Relaxed structures: Mg3Y3IrAgCu

One point defect at a time was put into Mg3Y3IrAgCu: Ag-on-Mg antisite; Ir-on-Mg antisite; Mg-on-Y antisite. The perfect cell has 27 atoms. Its lattice was held, and the atoms relaxed.

Mg3Y3IrAgCu (P3), relaxed in r2SCAN:
{"group": "P3", "cell": {"a": 7.575, "c": 3.96}, "sites": [["Ag", "1b", "1/3", "2/3", 0.5], ["Cu", "1c", "2/3", "1/3", 0.0002], ["Ir", "1a", 0, 0, 0.5001], ["Mg", "3d", 0.4238, 0.3328, 0.5], ["Y", "3d", 0.0652, 0.3065, 0.9999]]}

Mg3Y3IrAgCu (P3), relaxed in PBEsol:
{"group": "P3", "cell": {"a": 7.506, "c": 3.918}, "sites": [["Ag", "1b", "1/3", "2/3", 0.4998], ["Cu", "1c", "2/3", "1/3", 0.0004], ["Ir", "1a", 0, 0, 0.5], ["Mg", "3d", 0.4224, 0.334, 0.5001], ["Y", "3d", 0.0644, 0.3069, 0.9999]]}

A neutral Ag-on-Mg antisite in Mg3Y3IrAgCu (P3), 27-atom cell, relaxed in r2SCAN:
27
Lattice="-3.7877 6.5605 -3.9604 7.5754 0 -3.9604 -3.7877 -6.5605 -3.9604" pbc="T T T"
Ir 0.008 0.009 -9.889
Y 2.377 -4.939 -7.903
Cu -3.777 -2.181 -7.925
Y -0.6 -1.999 -7.881
Y -5.513 0.442 -7.923
Y 2.068 0.367 -7.878
Y -1.423 1.643 -7.949
Cu -0.003 4.38 -7.908
Y 3.113 4.567 -7.907
Ag -0.034 -4.402 -5.976
Mg -2.866 -3.791 -5.964
Mg -5.617 -2.184 -5.974
Ir -0.093 0.095 -5.951
Mg 4.704 -3.769 -5.928
Ag 1.981 -2.21 -5.948
Mg -2.868 -0.592 -5.949
Mg 4.715 -0.623 -5.944
Ag -3.805 2.187 -5.919
Ag 3.784 2.179 -5.928
Mg 0.922 2.781 -5.931
Mg -1.841 4.376 -5.901
Mg 0.935 5.963 -5.928
Cu -3.77 -2.2 -3.971
Y -0.611 -2.017 -4.012
Y 2.065 0.349 -4
Y -1.426 1.58 -3.947
Ir -0.003 -0.009 -1.984

A neutral Ag-on-Mg antisite in Mg3Y3IrAgCu (P3), 27-atom cell, relaxed in PBEsol:
27
Lattice="-3.7531 6.5006 -3.9183 7.5062 0 -3.9183 -3.7531 -6.5006 -3.9183" pbc="T T T"
Ir 0.007 0.005 -9.783
Y -1.41 1.639 -7.868
Y 2.357 -4.883 -7.814
Cu -3.743 -2.162 -7.839
Y -0.596 -1.987 -7.796
Y -5.458 0.433 -7.84
Y 2.057 0.359 -7.794
Cu -0.007 4.341 -7.824
Y 3.075 4.522 -7.823
Ag -0.026 -4.358 -5.912
Mg -2.826 -3.767 -5.9
Mg 4.668 -3.741 -5.864
Mg -5.58 -2.172 -5.909
Ag 1.947 -2.187 -5.886
Mg -2.839 -0.57 -5.888
Mg 4.666 -0.6 -5.881
Ir -0.078 0.082 -5.889
Ag -3.772 2.167 -5.854
Ag 3.75 2.16 -5.865
Mg 0.927 2.748 -5.869
Mg 0.926 5.924 -5.864
Mg -1.84 4.328 -5.839
Y -0.608 -2.004 -3.971
Y 2.051 0.342 -3.956
Cu -3.736 -2.179 -3.931
Y -1.41 1.572 -3.907
Ir -0.007 -0.01 -1.961

A neutral Ir-on-Mg antisite in Mg3Y3IrAgCu (P3), 27-atom cell, relaxed in r2SCAN:
27
Lattice="-3.7877 6.5605 -3.9604 7.5754 0 -3.9604 -3.7877 -6.5605 -3.9604" pbc="T T T"
Ir 0.009 0 -9.873
Y -1.455 1.754 -8.021
Cu 3.778 -2.21 -7.921
Y -5.549 0.443 -7.938
Y 3.108 4.592 -7.889
Y 2.361 -4.828 -7.821
Y -0.469 -2.018 -7.799
Y 2.081 0.249 -7.783
Ag -0.055 -4.428 -5.991
Mg -2.86 -3.809 -5.987
Mg -5.606 -2.174 -5.988
Mg -2.862 -0.585 -5.982
Ir -0.148 0.162 -5.982
Mg 4.701 -3.76 -5.911
Ir 2.098 -2.192 -5.944
Mg 4.709 -0.638 -5.944
Ag -3.855 2.189 -5.898
Ag 3.796 2.19 -5.923
Mg 0.928 2.788 -5.932
Mg -1.865 4.376 -5.889
Mg 0.952 5.951 -5.895
Y -0.52 -2.036 -4.101
Y 2.046 0.241 -4.086
Cu 3.745 -2.171 -3.956
Y -1.429 1.577 -3.955
Cu -0.01 4.365 -3.967
Ir -0.052 -0.027 -1.98

A neutral Ir-on-Mg antisite in Mg3Y3IrAgCu (P3), 27-atom cell, relaxed in PBEsol:
27
Lattice="-3.7531 6.5006 -3.9183 7.5062 0 -3.9183 -3.7531 -6.5006 -3.9183" pbc="T T T"
Mg -2.815 -0.585 -9.755
Ir 0.008 0 -9.766
Y -5.491 0.435 -7.851
Y -1.442 1.747 -7.935
Y 3.071 4.547 -7.803
Y 2.344 -4.778 -7.739
Y -0.477 -2.004 -7.723
Y 2.068 0.242 -7.704
Ag -0.045 -4.378 -5.928
Mg -2.821 -3.785 -5.923
Mg -5.571 -2.165 -5.922
Ir 2.043 -2.176 -5.885
Mg -2.839 -0.564 -5.916
Mg 4.665 -0.614 -5.88
Ir -0.135 0.145 -5.92
Ag 3.76 2.168 -5.86
Mg 0.932 2.754 -5.873
Mg 4.669 -3.733 -5.845
Ag -3.815 2.168 -5.833
Mg -1.862 4.327 -5.825
Y -0.521 -2.019 -4.055
Y 2.031 0.238 -4.04
Cu -3.755 -2.19 -3.919
Cu 3.713 -2.151 -3.915
Y -1.415 1.568 -3.914
Cu -0.008 4.324 -3.924
Ir -0.046 -0.022 -1.956

A neutral Mg-on-Y antisite in Mg3Y3IrAgCu (P3), 27-atom cell, relaxed in r2SCAN:
27
Lattice="-3.7877 6.5605 -3.9604 7.5754 0 -3.9604 -3.7877 -6.5605 -3.9604" pbc="T T T"
Ir -0.001 -0.012 -9.899
Mg 1.958 -2.137 -9.821
Mg 0.953 2.713 -9.818
Y 2.386 -5 -7.91
Cu -3.775 -2.176 -7.921
Y -0.686 -1.977 -7.925
Y -5.473 0.406 -7.935
Mg 2.049 0.385 -7.905
Y -1.408 1.559 -7.928
Y 3.125 4.601 -7.932
Ag -0.002 -4.357 -5.955
Mg 1.941 -2.129 -6.004
Mg 4.678 -0.57 -5.989
Ag 3.762 2.182 -6.014
Mg 0.937 2.749 -6.036
Mg -1.831 4.364 -5.956
Mg 0.922 5.966 -5.972
Mg -2.859 -3.772 -5.929
Mg -2.874 -0.595 -5.859
Ir -0.049 0.006 -5.933
Ag -3.816 2.138 -5.852
Cu 3.751 -2.146 -3.998
Y 2.067 0.449 -3.967
Y -1.376 1.61 -3.961
Cu -3.748 -2.262 -3.922
Y -0.647 -2.012 -3.949
Ir 0.017 0.017 -1.988

A neutral Mg-on-Y antisite in Mg3Y3IrAgCu (P3), 27-atom cell, relaxed in PBEsol:
27
Lattice="-3.7531 6.5006 -3.9183 7.5062 0 -3.9183 -3.7531 -6.5006 -3.9183" pbc="T T T"
Ir -0.004 -0.009 -9.795
Mg 1.925 -2.131 -9.73
Mg 0.953 2.687 -9.718
Y 2.366 -4.945 -7.827
Cu -3.741 -2.158 -7.839
Y -0.685 -1.962 -7.841
Y -5.419 0.403 -7.85
Mg 2.045 0.382 -7.821
Y -1.395 1.554 -7.842
Y 3.085 4.556 -7.845
Mg 0.94 2.718 -5.96
Ag -0.001 -4.318 -5.893
Mg -2.819 -3.748 -5.873
Mg 1.91 -2.123 -5.933
Mg 4.64 -0.553 -5.922
Ir -0.046 0.004 -5.869
Ag 3.733 2.164 -5.946
Mg -1.833 4.318 -5.887
Mg 0.913 5.93 -5.904
Mg -2.848 -0.576 -5.806
Ag -3.778 2.124 -5.791
Cu -3.715 -2.238 -3.886
Cu 3.717 -2.13 -3.948
Y -0.649 -1.998 -3.91
Y 2.056 0.437 -3.924
Y -1.365 1.598 -3.92
Ir 0.015 0.014 -1.967
